Relaxed structures: Ta5Ru

A uniaxial stress strained Ta5Ru along [010]. Positive strain is tensile. The atoms and the rest of the lattice relaxed, so that the only stress is the imposed one.

Ta5Ru (C2/m), relaxed in BEEF-vdW (VASP):
{"group": "C2/m", "cell": {"a": 10.371, "b": 3.27, "c": 6.536, "beta": 108.93}, "sites": [["Ru", "2c", 0, 0, 0.5], ["Ta", "2a", 0, 0, 0], ["Ta", "4i", 0.1625, 0.5, 0.3357], ["Ta", "4i", 0.1649, 0.5, 0.8281]]}

Ta5Ru (C2/m), relaxed in r2SCAN+D3(BJ)+SOC (our DFT code):
{"group": "C2/m", "cell": {"a": 10.274, "b": 3.228, "c": 6.47, "beta": 109.05}, "sites": [["Ru", "2c", 0, 0, 0.5], ["Ta", "2a", 0, 0, 0], ["Ta", "4i", 0.1621, 0.5, 0.3359], ["Ta", "4i", 0.1643, 0.5, 0.8273]]}

Ta5Ru (C2/m), relaxed in HSE06 (our DFT code):
{"group": "C2/m", "cell": {"a": 10.341, "b": 3.234, "c": 6.498, "beta": 109.14}, "sites": [["Ru", "2c", 0, 0, 0.5], ["Ta", "2a", 0, 0, 0], ["Ta", "4i", 0.1615, 0.5, 0.3361], ["Ta", "4i", 0.1642, 0.5, 0.8267]]}

Ta5Ru (C2/m), -3% uniaxial strain along [010], relaxed in r2SCAN (our DFT code):
{"group": "C2/m", "cell": {"a": 10.441, "b": 3.146, "c": 6.57, "beta": 109.04}, "sites": [["Ru", "2c", 0, 0, 0.5], ["Ta", "2a", 0, 0, 0], ["Ta", "4i", 0.1621, 0.5, 0.3362], ["Ta", "4i", 0.164, 0.5, 0.8267]]}

Ta5Ru (C2/m), -3% uniaxial strain along [010], relaxed in PBEsol (our DFT code):
{"group": "C2/m", "cell": {"a": 10.348, "b": 3.134, "c": 6.523, "beta": 108.95}, "sites": [["Ru", "2c", 0, 0, 0.5], ["Ta", "2a", 0, 0, 0], ["Ta", "4i", 0.1628, 0.5, 0.3359], ["Ta", "4i", 0.1641, 0.5, 0.8274]]}

Ta5Ru (C2/m), -3% uniaxial strain along [010], relaxed in HSE06 (our DFT code):
{"group": "C2/m", "cell": {"a": 10.467, "b": 3.137, "c": 6.575, "beta": 109.23}, "sites": [["Ru", "2c", 0, 0, 0.5], ["Ta", "2a", 0, 0, 0], ["Ta", "4i", 0.1613, 0.5, 0.3368], ["Ta", "4i", 0.1639, 0.5, 0.8255]]}

Ta5Ru (C2/m), -1.5% uniaxial strain along [010], relaxed in r2SCAN (our DFT code):
{"group": "C2/m", "cell": {"a": 10.384, "b": 3.195, "c": 6.53, "beta": 109.07}, "sites": [["Ru", "2c", 0, 0, 0.5], ["Ta", "2a", 0, 0, 0], ["Ta", "4i", 0.1622, 0.5, 0.3359], ["Ta", "4i", 0.1641, 0.5, 0.8271]]}

Ta5Ru (C2/m), -1.5% uniaxial strain along [010], relaxed in PBEsol (our DFT code):
{"group": "C2/m", "cell": {"a": 10.29, "b": 3.182, "c": 6.485, "beta": 108.95}, "sites": [["Ru", "2c", 0, 0, 0.5], ["Ta", "2a", 0, 0, 0], ["Ta", "4i", 0.163, 0.5, 0.3358], ["Ta", "4i", 0.1642, 0.5, 0.8278]]}

Ta5Ru (C2/m), -1.5% uniaxial strain along [010], relaxed in HSE06 (our DFT code):
{"group": "C2/m", "cell": {"a": 10.405, "b": 3.185, "c": 6.532, "beta": 109.2}, "sites": [["Ru", "2c", 0, 0, 0.5], ["Ta", "2a", 0, 0, 0], ["Ta", "4i", 0.1614, 0.5, 0.3363], ["Ta", "4i", 0.164, 0.5, 0.8262]]}

Ta5Ru (C2/m), +1.5% uniaxial strain along [010], relaxed in r2SCAN (our DFT code):
{"group": "C2/m", "cell": {"a": 10.261, "b": 3.292, "c": 6.468, "beta": 109.0}, "sites": [["Ru", "2c", 0, 0, 0.5], ["Ta", "2a", 0, 0, 0], ["Ta", "4i", 0.1623, 0.5, 0.336], ["Ta", "4i", 0.1645, 0.5, 0.8276]]}

Ta5Ru (C2/m), +1.5% uniaxial strain along [010], relaxed in PBEsol (our DFT code):
{"group": "C2/m", "cell": {"a": 10.183, "b": 3.279, "c": 6.418, "beta": 108.91}, "sites": [["Ru", "2c", 0, 0, 0.5], ["Ta", "2a", 0, 0, 0], ["Ta", "4i", 0.1632, 0.5, 0.3359], ["Ta", "4i", 0.1645, 0.5, 0.8281]]}

Ta5Ru (C2/m), +1.5% uniaxial strain along [010], relaxed in HSE06 (our DFT code):
{"group": "C2/m", "cell": {"a": 10.275, "b": 3.282, "c": 6.471, "beta": 109.07}, "sites": [["Ru", "2c", 0, 0, 0.5], ["Ta", "2a", 0, 0, 0], ["Ta", "4i", 0.1615, 0.5, 0.3363], ["Ta", "4i", 0.1645, 0.5, 0.827]]}

Ta5Ru (C2/m), +3% uniaxial strain along [010], relaxed in r2SCAN (our DFT code):
{"group": "C2/m", "cell": {"a": 10.203, "b": 3.341, "c": 6.444, "beta": 109.02}, "sites": [["Ru", "2c", 0, 0, 0.5], ["Ta", "2a", 0, 0, 0], ["Ta", "4i", 0.1623, 0.5, 0.3362], ["Ta", "4i", 0.1648, 0.5, 0.8277]]}

Ta5Ru (C2/m), +3% uniaxial strain along [010], relaxed in PBEsol (our DFT code):
{"group": "C2/m", "cell": {"a": 10.131, "b": 3.328, "c": 6.392, "beta": 108.92}, "sites": [["Ru", "2c", 0, 0, 0.5], ["Ta", "2a", 0, 0, 0], ["Ta", "4i", 0.1631, 0.5, 0.3361], ["Ta", "4i", 0.1647, 0.5, 0.8281]]}

Ta5Ru (C2/m), +3% uniaxial strain along [010], relaxed in BEEF-vdW (VASP):
{"group": "C2/m", "cell": {"a": 10.253, "b": 3.368, "c": 6.48, "beta": 108.92}, "sites": [["Ru", "2c", 0, 0, 0.5], ["Ta", "2a", 0, 0, 0], ["Ta", "4i", 0.1625, 0.5, 0.3361], ["Ta", "4i", 0.1654, 0.5, 0.8283]]}

Ta5Ru (C2/m), +3% uniaxial strain along [010], relaxed in r2SCAN+D3(BJ)+SOC (our DFT code):
{"group": "C2/m", "cell": {"a": 10.155, "b": 3.325, "c": 6.415, "beta": 108.98}, "sites": [["Ru", "2c", 0, 0, 0.5], ["Ta", "2a", 0, 0, 0], ["Ta", "4i", 0.1622, 0.5, 0.3363], ["Ta", "4i", 0.1649, 0.5, 0.8276]]}

Ta5Ru (C2/m), +3% uniaxial strain along [010], relaxed in HSE06 (our DFT code):
{"group": "C2/m", "cell": {"a": 10.208, "b": 3.331, "c": 6.452, "beta": 109.03}, "sites": [["Ru", "2c", 0, 0, 0.5], ["Ta", "2a", 0, 0, 0], ["Ta", "4i", 0.1613, 0.5, 0.3366], ["Ta", "4i", 0.165, 0.5, 0.827]]}

Ta5Ru (C2/m), +3% uniaxial strain along [010], other dimensions held, relaxed in r2SCAN (our DFT code):
{"group": "C2/m", "cell": {"a": 10.322, "b": 3.341, "c": 6.497, "beta": 109.04}, "sites": [["Ru", "2c", 0, 0, 0.5], ["Ta", "2a", 0, 0, 0], ["Ta", "4i", 0.162, 0.5, 0.3361], ["Ta", "4i", 0.1647, 0.5, 0.8275]]}

Ta5Ru (C2/m), +3% uniaxial strain along [010], other dimensions held, relaxed in PBEsol (our DFT code):
{"group": "C2/m", "cell": {"a": 10.235, "b": 3.328, "c": 6.448, "beta": 108.91}, "sites": [["Ru", "2c", 0, 0, 0.5], ["Ta", "2a", 0, 0, 0], ["Ta", "4i", 0.1628, 0.5, 0.336], ["Ta", "4i", 0.1647, 0.5, 0.828]]}

Ta5Ru (C2/m), +3% uniaxial strain along [010], other dimensions held, relaxed in HSE06 (our DFT code):
{"group": "C2/m", "cell": {"a": 10.341, "b": 3.331, "c": 6.499, "beta": 109.13}, "sites": [["Ru", "2c", 0, 0, 0.5], ["Ta", "2a", 0, 0, 0], ["Ta", "4i", 0.1611, 0.5, 0.3364], ["Ta", "4i", 0.1647, 0.5, 0.8267]]}
